Relaxed structures: PdNi

Films of PdNi with (10-10) faces were cut to different thicknesses. Each has the bulk's composition, and bare surfaces. Indices refer to the conventional cell of the ordered crystal (R-3m). On the cubic axes of the simpler crystal in which Ni and Pd aren't told apart, (10-10) is of the type {211}. The in-plane lattice was held at the bulk's, and all atoms relaxed.

The (10-10) surface of PdNi (R-3m), 3.9 Å film, spin-polarized, relaxed in PBE (VASP):
10
Lattice="2.6969 0 0 0 12.7078 0 0 0 16.1141" pbc="T T F"
Pd 1.348 8.502 6.641
Ni 1.348 2.205 6.712
Pd 0 4.362 7.083
Ni 0 10.565 7.457
Pd 1.348 0 8.057
Ni 1.348 6.354 8.057
Ni 0 2.143 8.657
Pd 0 8.346 9.031
Ni 1.348 10.503 9.402
Pd 1.348 4.206 9.473

The (10-10) surface of PdNi (R-3m), 4.7 Å film, spin-polarized, relaxed in PBE (VASP):
12
Lattice="2.6969 0 0 0 12.7078 0 0 0 16.8926" pbc="T T F"
Ni 1.348 2.298 6.677
Pd 1.348 8.455 6.797
Pd 0 4.38 7.241
Ni 0 10.527 7.443
Pd 1.348 12.695 7.652
Ni 1.348 6.377 8.244
Ni 0 2.095 8.649
Pd 0 8.485 9.24
Ni 1.348 10.653 9.449
Pd 1.348 4.092 9.652
Pd 0 0.017 10.096
Ni 0 6.174 10.215

The (10-10) surface of PdNi (R-3m), 5.4 Å film, spin-polarized, relaxed in PBE (VASP):
14
Lattice="2.6969 0 0 0 12.7078 0 0 0 17.6711" pbc="T T F"
Pd 1.348 8.507 6.49
Ni 1.348 2.229 6.82
Pd 0 4.306 7.386
Ni 0 10.562 7.376
Pd 1.348 12.664 7.836
Ni 1.348 6.368 8.154
Ni 0 2.118 8.836
Pd 0 8.472 8.836
Ni 1.348 10.576 9.517
Pd 1.348 4.28 9.836
Ni 0 6.382 10.295
Pd 0 12.638 10.286
Ni 1.348 2.007 10.851
Pd 1.348 8.437 11.181

The (10-10) surface of PdNi (R-3m), 6.2 Å film, spin-polarized, relaxed in PBE (VASP):
16
Lattice="2.6969 0 0 0 12.7078 0 0 0 18.4496" pbc="T T F"
Pd 1.348 8.567 6.696
Pd 0 4.664 6.916
Ni 1.348 2.494 7.096
Ni 0 10.645 7.386
Pd 1.348 0.066 7.918
Ni 1.348 6.504 8.164
Ni 0 2.027 9.022
Pd 0 8.502 9.128
Pd 1.348 4.206 9.321
Ni 1.348 10.68 9.428
Ni 0 6.203 10.286
Pd 0 12.642 10.532
Ni 1.348 2.063 11.064
Ni 0 10.214 11.353
Pd 1.348 8.044 11.534
Pd 0 4.141 11.754
